Relaxed structures: ScInGa2O6

In ScInGa2O6, every Sc atom was replaced by Al, Gd or Lu. Each began in the structure of ScInGa2O6, and the atoms and the lattice relaxed within its symmetry.

LuInGa2O6 (Cm), relaxed in PBEsol (VASP):
{"group": "Cm", "cell": {"a": 12.468, "b": 3.185, "c": 6.369, "beta": 106.32}, "sites": [["Ga", "2a", 0.103, 0, 0.8034], ["Ga", "2a", 0.3525, 0, 0.6849], ["In", "2a", 0.3714, 0.5, 0.1787], ["Lu", "2a", 0.1496, 0.5, 0.3272], ["O", "2a", 0.0193, 0.5, 0.7689], ["O", "2a", 0.1692, 0, 0.5709], ["O", "2a", 0.1872, 0, 0.1046], ["O", "2a", 0.3342, 0.5, 0.85], ["O", "2a", 0.3345, 0.5, 0.4727], ["O", "2a", 0.4791, 0, 0.2386]]}

AlInGa2O6 (Cm), held on the lattice of ScInGa2O6, relaxed in PBEsol (VASP):
{"group": "Cm", "cell": {"a": 12.128, "b": 3.137, "c": 6.359, "beta": 105.94}, "sites": [["Al", "2a", 0.1586, 0.5, 0.328], ["Ga", "2a", 0.1017, 0, 0.8085], ["Ga", "2a", 0.3406, 0, 0.6778], ["In", "2a", 0.393, 0.5, 0.1908], ["O", "2a", 0.0045, 0.5, 0.2521], ["O", "2a", 0.0119, 0.5, 0.7553], ["O", "2a", 0.1679, 0, 0.5543], ["O", "2a", 0.1739, 0, 0.1245], ["O", "2a", 0.3203, 0.5, 0.4505], ["O", "2a", 0.3276, 0.5, 0.8583]]}
